Relaxed structures: SnGe

Films of SnGe with (100) faces were cut to different thicknesses. Hydrogen caps every broken bond. Indices refer to the conventional cell of the ordered crystal (Pmma). On the cubic axes of the simpler crystal in which Ge and Sn aren't told apart, (100) is of the type {110}. The in-plane lattice was held at the bulk's, and all atoms relaxed.

The (100) surface of SnGe (Pmma), 4.3 Å film, hydrogen-capped, relaxed in PBEsol (GPAW):
8
Lattice="4.3207 0 0 0 6.1453 0 0 0 17.8605" pbc="T T F"
H 2.16 6.13 6.395
H 0 3.332 6.702
Sn 2.16 0.896 7.864
Ge 0 2.373 7.938
Ge 0 3.772 9.922
Sn 2.16 5.25 9.997
H 0 2.813 11.159
H 2.16 0.016 11.465

The (100) surface of SnGe (Pmma), 4.3 Å film, hydrogen-capped, relaxed in LDA (CP2K):
8
Lattice="4.2586 0 0 0 6.04 0 0 0 17.8605" pbc="T T F"
H 2.129 6.017 6.448
H 0 3.278 6.751
Sn 2.129 0.88 7.883
Ge 0 2.341 7.949
Ge 0 3.699 9.911
Sn 2.129 5.16 9.977
H 0 2.762 11.11
H 2.129 0.023 11.412

The (100) surface of SnGe (Pmma), 6.5 Å film, hydrogen-capped, relaxed in PBEsol (GPAW):
10
Lattice="4.3207 0 0 0 6.1453 0 0 0 20.0112" pbc="T T F"
H 2.16 6.113 6.327
H 0 3.296 6.783
Sn 2.16 0.809 7.839
Ge 0 2.29 7.986
Ge 0 3.664 10.006
Sn 2.16 5.182 10.006
Ge 0 2.29 12.025
Sn 2.16 0.809 12.172
H 0 3.296 13.228
H 2.16 6.113 13.684

The (100) surface of SnGe (Pmma), 6.5 Å film, hydrogen-capped, relaxed in LDA (CP2K):
10
Lattice="4.2586 0 0 0 6.04 0 0 0 20.0112" pbc="T T F"
H 2.129 5.996 6.401
H 0 3.242 6.849
Sn 2.129 0.795 7.876
Ge 0 2.259 8.013
Ge 0 3.6 10.006
Sn 2.129 5.097 10.006
Ge 0 2.259 11.998
Sn 2.129 0.795 12.135
H 0 3.242 13.162
H 2.129 5.996 13.61

The (100) surface of SnGe (Pmma), 8.6 Å film, hydrogen-capped, relaxed in PBEsol (GPAW):
12
Lattice="4.3207 0 0 0 6.1453 0 0 0 22.162" pbc="T T F"
H 2.16 0.109 6.279
H 0 3.412 6.849
Sn 2.16 0.901 7.817
Ge 0 2.376 8.028
Sn 2.16 5.274 9.98
Ge 0 3.752 10.056
Ge 0 2.393 12.106
Sn 2.16 0.871 12.182
Ge 0 3.769 14.134
Sn 2.16 5.244 14.345
H 0 2.733 15.313
H 2.16 6.036 15.883

The (100) surface of SnGe (Pmma), 8.6 Å film, hydrogen-capped, relaxed in LDA (CP2K):
12
Lattice="4.2586 0 0 0 6.04 0 0 0 22.162" pbc="T T F"
H 2.129 0.093 6.374
H 0 3.356 6.93
Sn 2.129 0.886 7.873
Ge 0 2.343 8.07
Sn 2.129 5.186 9.998
Ge 0 3.686 10.072
Ge 0 2.354 12.09
Sn 2.129 0.854 12.164
Ge 0 3.697 14.092
Sn 2.129 5.154 14.289
H 0 2.684 15.232
H 2.129 5.947 15.788

The (100) surface of SnGe (Pmma), 10.8 Å film, hydrogen-capped, relaxed in PBEsol (GPAW):
14
Lattice="4.3207 0 0 0 6.1453 0 0 0 24.3127" pbc="T T F"
H 2.16 0.071 6.248
H 0 3.352 6.901
Sn 2.16 0.825 7.805
Ge 0 2.294 8.063
Sn 2.16 5.184 9.954
Ge 0 3.667 10.098
Sn 2.16 0.774 12.156
Ge 0 2.301 12.156
Ge 0 3.667 14.214
Sn 2.16 5.184 14.358
Ge 0 2.294 16.25
Sn 2.16 0.825 16.508
H 0 3.352 17.411
H 2.16 0.071 18.065

The (100) surface of SnGe (Pmma), 10.8 Å film, hydrogen-capped, relaxed in LDA (CP2K):
14
Lattice="4.2586 0 0 0 6.04 0 0 0 24.3127" pbc="T T F"
H 2.129 0.054 6.362
H 0 3.296 6.996
Sn 2.129 0.811 7.88
Ge 0 2.263 8.12
Sn 2.129 5.1 9.992
Ge 0 3.604 10.128
Sn 2.129 0.76 12.156
Ge 0 2.265 12.156
Ge 0 3.604 14.185
Sn 2.129 5.1 14.32
Ge 0 2.263 16.193
Sn 2.129 0.811 16.433
H 0 3.296 17.316
H 2.129 0.054 17.951
